Relaxed structures: Sr2Ti2AsSbOF2

In Sr2Ti2AsSbOF2, one O atom in 4 was replaced by N, S or Cl. All runs used one cell of 36 atoms, in which the atoms and the lattice relaxed.

Sr2Ti2AsSbOF2 (I4mm), relaxed in HSEsol:
{"group": "I4mm", "cell": {"a": 4.025, "c": 19.986}, "sites": [["As", "2a", 0, 0, 0.5779], ["F", "4b", 0, 0.5, 0.4281], ["O", "2a", 0, 0, 0.159], ["Sb", "2a", 0, 0, 0.7648], ["Sr", "2a", 0, 0, 0.3602], ["Sr", "2a", 0, 0, 0.9996], ["Ti", "4b", 0, 0.5, 0.1645]]}

Sr2Ti2AsSbOF2 (I4mm), relaxed in HSE06:
{"group": "I4mm", "cell": {"a": 4.062, "c": 20.26}, "sites": [["As", "2a", 0, 0, 0.5787], ["F", "4b", 0, 0.5, 0.4279], ["O", "2a", 0, 0, 0.1592], ["Sb", "2a", 0, 0, 0.7641], ["Sr", "2a", 0, 0, 0.3598], ["Sr", "2a", 0, 0, 0.9997], ["Ti", "4b", 0, 0.5, 0.1646]]}

N substituting for O in Sr2Ti2AsSbOF2 (I4mm), 1 in 4, relaxed in r2SCAN:
36
Lattice="-8.1673 0 0 0 8.1673 0 2.0419 2.0419 -10.0495" pbc="T T T"
Sr -2.038 6.129 -10.038
Sr 2.038 10.206 -10.045
As -4.086 4.081 -8.491
As 0.002 4.081 -8.49
As -4.086 8.17 -8.49
As 0.002 8.17 -8.489
O -6.126 2.042 -6.912
O -2.042 2.042 -6.874
O -6.126 6.126 -6.874
Ti -2.042 4.12 -6.756
Ti -4.047 6.125 -6.756
N -2.042 6.126 -6.795
Ti -0.036 6.125 -6.754
Ti -2.042 8.131 -6.754
Ti -4.078 2.042 -6.75
Ti -0.006 2.042 -6.748
Ti -6.125 4.09 -6.75
Ti -6.125 8.161 -6.748
Sb -4.101 4.066 -4.724
Sb 0.017 4.066 -4.723
Sb -4.101 8.184 -4.723
Sb 0.017 8.185 -4.723
Sr -6.125 2.042 -2.786
Sr -2.042 2.042 -2.802
Sr -6.125 6.125 -2.802
Sr -2.042 6.125 -2.826
F -4.079 2.042 -1.432
F -0.004 2.041 -1.433
F -6.125 4.088 -1.432
F -2.042 4.088 -1.448
F -4.079 6.125 -1.448
F -0.005 6.126 -1.449
F -6.126 8.163 -1.433
F -2.041 8.163 -1.449
Sr -0.003 4.087 -0.003
Sr -4.08 8.164 -0.003

N substituting for O in Sr2Ti2AsSbOF2 (I4mm), 1 in 4, relaxed in PBEsol:
36
Lattice="-8.0958 0 0 0 8.0958 0 2.0239 2.0239 -9.9579" pbc="T T T"
Sr 2.02 6.075 -9.956
Sr -2.02 10.116 -9.956
Sr 2.02 10.116 -9.952
Sr -2.021 6.075 -9.935
As -4.05 4.046 -8.426
As 0.002 4.046 -8.426
As -4.05 8.098 -8.426
As 0.002 8.098 -8.425
O -6.072 2.024 -6.838
O -2.024 2.024 -6.805
O -6.072 6.072 -6.805
Ti -4.044 2.024 -6.69
Ti -0.004 2.024 -6.688
Ti -6.072 4.052 -6.69
Ti -2.024 4.077 -6.696
Ti -4.019 6.072 -6.696
N -2.024 6.072 -6.731
Ti -0.029 6.072 -6.694
Ti -6.072 8.092 -6.688
Ti -2.024 8.067 -6.694
Sb -4.063 4.033 -4.673
Sb 0.015 4.033 -4.672
Sb -4.063 8.111 -4.672
Sb 0.015 8.111 -4.671
Sr -6.07 2.025 -2.763
Sr -2.025 2.025 -2.78
Sr -6.07 6.07 -2.78
Sr -2.025 6.07 -2.803
F -4.044 2.025 -1.419
F -0.004 2.024 -1.421
F -6.071 4.052 -1.419
F -2.025 4.053 -1.435
F -4.043 6.071 -1.435
F -0.005 6.072 -1.437
F -6.072 8.092 -1.421
F -2.024 8.091 -1.437

S substituting for O in Sr2Ti2AsSbOF2 (I4mm), 1 in 4, relaxed in r2SCAN:
36
Lattice="-8.3685 0 0.0009 0 8.3685 -0.0009 2.0932 2.0932 -9.8862" pbc="T T T"
Sr -2.09 2.092 -9.878
Sr 2.092 6.279 -9.879
As -4.241 4.127 -8.316
As 0.058 4.127 -8.319
As -4.241 8.427 -8.319
As 0.06 8.428 -8.32
S -2.091 6.277 -7.076
O -2.091 2.093 -6.86
O -6.276 6.277 -6.86
O -6.275 2.093 -6.663
Ti -4.246 2.092 -6.619
Ti 0.064 2.094 -6.619
Ti -2.092 4.007 -6.602
Ti -6.277 4.122 -6.619
Ti -4.362 6.276 -6.602
Ti 0.178 6.278 -6.611
Ti -6.274 8.433 -6.619
Ti -2.09 8.547 -6.611
Sb -4.182 4.187 -4.619
Sb -0.002 4.189 -4.626
Sb -4.18 8.367 -4.626
Sb -0.003 8.366 -4.626
Sr -6.282 2.087 -2.731
Sr -2.087 2.086 -2.733
Sr -6.282 6.282 -2.733
Sr -2.087 6.281 -2.748
F -4.183 2.08 -1.412
F -0.001 2.102 -1.412
F -6.288 4.186 -1.412
F -2.08 4.185 -1.417
F -4.183 6.289 -1.417
F -0.001 6.267 -1.417
F -6.267 8.367 -1.412
F -2.102 8.367 -1.417
Sr -4.183 4.185 -0.093
Sr -0.001 8.367 -0.033

S substituting for O in Sr2Ti2AsSbOF2 (I4mm), 1 in 4, relaxed in PBEsol:
36
Lattice="-8.2903 -0.0001 0 0.0001 8.2903 0 2.0726 2.0726 -9.7806" pbc="T T T"
Sr -2.072 2.072 -9.758
Sr -6.218 6.218 -9.758
As -4.2 4.091 -8.231
As 0.055 4.09 -8.231
As -4.2 8.345 -8.231
As 0.055 8.345 -8.23
S -2.072 6.218 -7.05
O -2.073 2.073 -6.798
O -6.217 6.217 -6.798
O -6.218 2.072 -6.56
Ti -4.203 2.074 -6.545
Ti 0.057 2.073 -6.547
Ti -2.073 3.98 -6.532
Ti -6.216 4.088 -6.545
Ti -4.31 6.217 -6.532
Ti 0.167 6.214 -6.534
Ti -6.217 8.347 -6.547
Ti -2.076 8.457 -6.534
Sb -4.135 4.156 -4.56
Sb -0.01 4.156 -4.567
Sb -4.135 8.28 -4.567
Sb -0.011 8.28 -4.567
Sr -6.226 2.064 -2.714
Sr -2.064 2.064 -2.715
Sr -6.226 6.226 -2.715
Sr -2.064 6.226 -2.72
F -4.145 2.055 -1.406
F 0 2.081 -1.394
F -6.235 4.145 -1.406
F -2.055 4.145 -1.405
F -4.145 6.235 -1.405
F 0 6.209 -1.393
F -6.209 8.29 -1.394
F -2.081 8.29 -1.393
Sr -4.144 4.146 -0.115
Sr 0 8.29 -0.021

S substituting for O in Sr2Ti2AsSbOF2 (I4mm), 1 in 4, relaxed in HSEsol (doubtful: the cells may differ in a second way, such as a distortion that only some of them made, so their differences needn't come from the stated change):
36
Lattice="-8.2518 -0.043 -0.0018 0.043 8.2518 0.0018 2.0715 2.0715 -9.8421" pbc="T T T"
As -4.215 3.994 -8.316
As 0.018 4.126 -8.31
As -4.083 8.227 -8.31
As 0.149 8.358 -8.308
S -2.033 6.176 -6.963
O -2.053 2.049 -6.752
O -6.16 6.156 -6.752
Ti -4.175 1.889 -6.588
O -6.179 2.03 -6.589
Ti 0.068 2.213 -6.588
Ti -6.32 4.034 -6.588
Ti -2.216 3.958 -6.581
Ti -4.251 5.993 -6.581
Ti 0.184 6.36 -6.571
Ti -5.996 8.277 -6.588
Ti -1.849 8.393 -6.571
Sb -4.128 4.081 -4.583
Sb -0.002 4.147 -4.606
Sb -4.062 8.207 -4.606
Sb 0.066 8.275 -4.577
Sr -6.184 2.025 -2.728
Sr -2.06 2.06 -2.735
Sr -6.149 6.149 -2.735
Sr -2.024 6.185 -2.743
F -4.122 2.032 -1.41
F -0.005 2.081 -1.429
F -6.177 4.087 -1.41
F -2.04 4.126 -1.416
F -4.083 6.169 -1.416
F 0.044 6.178 -1.433
F -6.127 8.204 -1.429
F -2.031 8.252 -1.433
Sr -4.106 4.103 -0.069
Sr 0.043 8.252 -0.069
Sr 0.017 4.129 -0.012
Sr -4.08 8.226 -0.012

Cl substituting for O in Sr2Ti2AsSbOF2 (I4mm), 1 in 4, relaxed in r2SCAN:
36
Lattice="-8.3633 0.0033 0 -0.0033 8.3633 0 2.09 2.09 -9.9116" pbc="T T T"
Sr -2.093 2.093 -9.903
Sr -6.274 6.274 -9.903
As -4.229 4.137 -8.332
As 0.044 4.137 -8.333
As -4.23 8.41 -8.333
As 0.044 8.41 -8.332
Cl -2.093 6.274 -7.185
O -2.092 2.093 -6.854
O -6.274 6.275 -6.854
O -6.273 2.093 -6.674
Ti -4.245 2.092 -6.615
Ti 0.062 2.094 -6.618
Ti -2.097 3.981 -6.605
Ti -6.275 4.122 -6.615
Ti -4.385 6.27 -6.605
Ti 0.201 6.273 -6.608
Ti -6.273 8.428 -6.618
Ti -2.094 8.567 -6.608
Sb -4.167 4.2 -4.632
Sb -0.02 4.2 -4.642
Sb -4.166 8.346 -4.642
Sb -0.02 8.347 -4.642
Sr -6.286 2.081 -2.756
Sr -2.08 2.079 -2.748
Sr -6.287 6.287 -2.748
Sr -2.082 6.285 -2.741
F -4.185 2.078 -1.437
F 0.002 2.098 -1.424
F -6.289 4.181 -1.437
F -2.078 4.18 -1.427
F -4.187 6.289 -1.427
F 0 6.265 -1.414
F -6.269 8.369 -1.424
F -2.101 8.366 -1.414
Sr -4.185 4.181 -0.154
Sr -0.002 8.365 -0.019

Cl substituting for O in Sr2Ti2AsSbOF2 (I4mm), 1 in 4, relaxed in PBEsol:
36
Lattice="-8.2746 -0.0024 -0.0003 0.0024 8.2746 0.0003 2.0688 2.0688 -9.8253" pbc="T T T"
Sr -2.071 2.07 -9.799
Sr -6.202 6.201 -9.799
As -4.183 4.089 -8.259
As 0.05 4.089 -8.259
As -4.183 8.322 -8.259
As 0.05 8.322 -8.258
Cl -2.066 6.206 -7.211
O -2.069 2.069 -6.797
O -6.203 6.203 -6.797
O -6.205 2.067 -6.571
Ti -4.19 2.07 -6.545
Ti 0.054 2.069 -6.549
Ti -2.067 3.962 -6.544
Ti -6.202 4.082 -6.545
Ti -4.31 6.205 -6.544
Ti 0.179 6.2 -6.547
Ti -6.203 8.326 -6.549
Ti -2.072 8.451 -6.547
Sb -4.108 4.164 -4.58
Sb -0.026 4.164 -4.591
Sb -4.108 8.246 -4.591
Sb -0.026 8.246 -4.594
Sr -6.223 2.049 -2.752
Sr -2.051 2.051 -2.737
Sr -6.221 6.221 -2.737
Sr -2.05 6.222 -2.72
F -4.142 2.043 -1.441
F 0.005 2.074 -1.411
F -6.229 4.13 -1.441
F -2.044 4.132 -1.419
F -4.14 6.228 -1.419
F 0.006 6.199 -1.391
F -6.198 8.277 -1.411
F -2.073 8.278 -1.391
Sr -4.141 4.131 -0.194
Sr -8.272 0 -0.005

Cl substituting for O in Sr2Ti2AsSbOF2 (I4mm), 1 in 4, relaxed in HSEsol:
36
Lattice="-8.2763 -0.0005 0.0001 0.0005 8.2763 -0.0001 2.0692 2.0692 -9.7874" pbc="T T T"
Sr -2.07 2.07 -9.78
Sr -6.205 6.206 -9.78
As -4.172 4.104 -8.217
As 0.035 4.103 -8.217
As -4.172 8.311 -8.217
As 0.036 8.312 -8.216
Cl -2.068 6.208 -7.044
O -2.069 2.07 -6.799
O -6.206 6.206 -6.799
O -6.207 2.069 -6.65
Ti -4.202 2.069 -6.533
Ti 0.064 2.07 -6.535
Ti -2.072 3.92 -6.543
Ti -6.207 4.074 -6.533
Ti -4.356 6.204 -6.543
Ti 0.221 6.207 -6.546
Ti -6.205 8.34 -6.535
Ti -2.069 8.497 -6.546
Sb -4.117 4.158 -4.58
Sb -0.022 4.161 -4.587
Sb -4.115 8.254 -4.587
Sb -0.021 8.255 -4.588
Sr -6.218 2.058 -2.715
Sr -2.058 2.058 -2.708
Sr -6.218 6.218 -2.708
Sr -2.058 6.217 -2.703
F -4.141 2.057 -1.412
F 0.003 2.074 -1.397
F -6.219 4.135 -1.412
F -2.057 4.135 -1.4
F -4.14 6.219 -1.4
F 0.003 6.202 -1.386
F -6.201 8.279 -1.397
F -2.074 8.278 -1.386
Sr -4.139 4.136 -0.127
Sr 0.001 0.001 -0.007

Cl substituting for O in Sr2Ti2AsSbOF2 (I4mm), 1 in 4, relaxed in HSE06:
36
Lattice="-8.3585 0.0015 0 -0.0015 8.3585 0 2.0893 2.0893 -9.9278" pbc="T T T"
Sr -2.091 2.091 -9.922
Sr -6.269 6.269 -9.922
As -4.215 4.145 -8.324
As 0.034 4.145 -8.324
As -4.215 8.394 -8.324
As 0.034 8.394 -8.323
Cl -2.09 6.27 -7.117
O -2.09 2.091 -6.89
O -6.269 6.27 -6.89
O -6.269 2.091 -6.742
Ti -4.247 2.089 -6.623
Ti 0.067 2.092 -6.625
Ti -2.093 3.947 -6.638
Ti -6.271 4.113 -6.623
Ti -4.413 6.267 -6.638
Ti 0.233 6.268 -6.64
Ti -6.268 8.428 -6.625
Ti -2.092 8.593 -6.64
Sb -4.159 4.201 -4.659
Sb -0.023 4.201 -4.666
Sb -4.159 8.337 -4.666
Sb -0.022 8.338 -4.666
Sr -6.279 2.081 -2.761
Sr -2.08 2.08 -2.754
Sr -6.28 6.28 -2.754
Sr -2.081 6.279 -2.75
F -4.182 2.083 -1.432
F 0.002 2.095 -1.424
F -6.277 4.178 -1.432
F -2.083 4.177 -1.421
F -4.183 6.277 -1.421
F 0.001 6.263 -1.413
F -6.265 8.362 -1.424
F -2.097 8.361 -1.413
Sr -4.182 4.178 -0.115
Sr 0.001 0.001 -0.006
